Relaxed structures: TiSTe

In TiSTe, every Ti atom was replaced by Nb, Ta or W. Each began in the structure of TiSTe, and the atoms and the lattice relaxed within its symmetry.

NbSTe (P-6m2), relaxed in rVV10:
{"group": "P-6m2", "cell": {"a": 3.503, "c": 13.31}, "sites": [["Nb", "1d", "1/3", "2/3", 0.5], ["Nb", "1e", "2/3", "1/3", 0], ["S", "2i", "2/3", "1/3", 0.3849], ["Te", "2h", "1/3", "2/3", 0.1482]]}

TaSTe (P-6m2), relaxed in rVV10:
{"group": "P-6m2", "cell": {"a": 3.497, "c": 13.327}, "sites": [["S", "2i", "2/3", "1/3", 0.385], ["Ta", "1d", "1/3", "2/3", 0.5], ["Ta", "1e", "2/3", "1/3", 0], ["Te", "2h", "1/3", "2/3", 0.1475]]}

WSTe (P-6m2), relaxed in rVV10:
{"group": "P-6m2", "cell": {"a": 3.389, "c": 13.421}, "sites": [["S", "2i", "2/3", "1/3", 0.3861], ["Te", "2h", "1/3", "2/3", 0.143], ["W", "1d", "1/3", "2/3", 0.5], ["W", "1e", "2/3", "1/3", 0]]}

NbSTe (P-6m2), held on the lattice of TiSTe, relaxed in rVV10:
{"group": "P-6m2", "cell": {"a": 3.52, "c": 13.108}, "sites": [["Nb", "1d", "1/3", "2/3", 0.5], ["Nb", "1e", "2/3", "1/3", 0], ["S", "2i", "2/3", "1/3", 0.3838], ["Te", "2h", "1/3", "2/3", 0.1492]]}
